Relaxed structures: Cd3S2Se

In Cd3S2Se, every Cd atom was replaced by Zn, Hg or Pb. Each began in the structure of Cd3S2Se, and the atoms and the lattice relaxed within its symmetry.

Hg3S2Se (P3m1), relaxed in PBE (VASP):
{"group": "P3m1", "cell": {"a": 4.304, "c": 10.568}, "sites": [["Hg", "1a", 0, 0, 0.9899], ["Hg", "1b", "1/3", "2/3", 0.3423], ["Hg", "1c", "2/3", "1/3", 0.6667], ["S", "1a", 0, 0, 0.7451], ["S", "1c", "2/3", "1/3", 0.4203], ["Se", "1b", "1/3", "2/3", 0.0858]]}

Hg3S2Se (P3m1), held on the lattice of Cd3S2Se, relaxed in PBE (VASP):
{"group": "P3m1", "cell": {"a": 4.256, "c": 10.438}, "sites": [["Hg", "1a", 0, 0, 0.9896], ["Hg", "1b", "1/3", "2/3", 0.3428], ["Hg", "1c", "2/3", "1/3", 0.6669], ["S", "1a", 0, 0, 0.7446], ["S", "1c", "2/3", "1/3", 0.4201], ["Se", "1b", "1/3", "2/3", 0.0861]]}
